Relaxed structures: TiAg

A uniaxial stress strained TiAg along [001]. Positive strain is tensile. The atoms and the rest of the lattice relaxed, so that the only stress is the imposed one.

TiAg (P4/nmm), +0.75% uniaxial strain along [001], relaxed in PBEsol (Quantum ESPRESSO):
{"group": "P4/nmm", "origin": 2, "cell": {"a": 2.868, "c": 8.099}, "sites": [["Ag", "2c", 0.25, 0.25, 0.3728], ["Ti", "2c", 0.25, 0.25, 0.8835]]}

TiAg (P4/nmm), +1.5% uniaxial strain along [001], relaxed in PBEsol (Quantum ESPRESSO):
{"group": "P4/nmm", "origin": 2, "cell": {"a": 2.86, "c": 8.16}, "sites": [["Ag", "2c", 0.25, 0.25, 0.3727], ["Ti", "2c", 0.25, 0.25, 0.8838]]}

TiAg (P4/nmm), +2.25% uniaxial strain along [001], relaxed in PBEsol (Quantum ESPRESSO):
{"group": "P4/nmm", "origin": 2, "cell": {"a": 2.852, "c": 8.22}, "sites": [["Ag", "2c", 0.25, 0.25, 0.3726], ["Ti", "2c", 0.25, 0.25, 0.8841]]}

TiAg (P4/nmm), +2.25% uniaxial strain along [001], other dimensions held, relaxed in PBEsol (Quantum ESPRESSO):
{"group": "P4/nmm", "origin": 2, "cell": {"a": 2.876, "c": 8.22}, "sites": [["Ag", "2c", 0.25, 0.25, 0.3724], ["Ti", "2c", 0.25, 0.25, 0.8843]]}
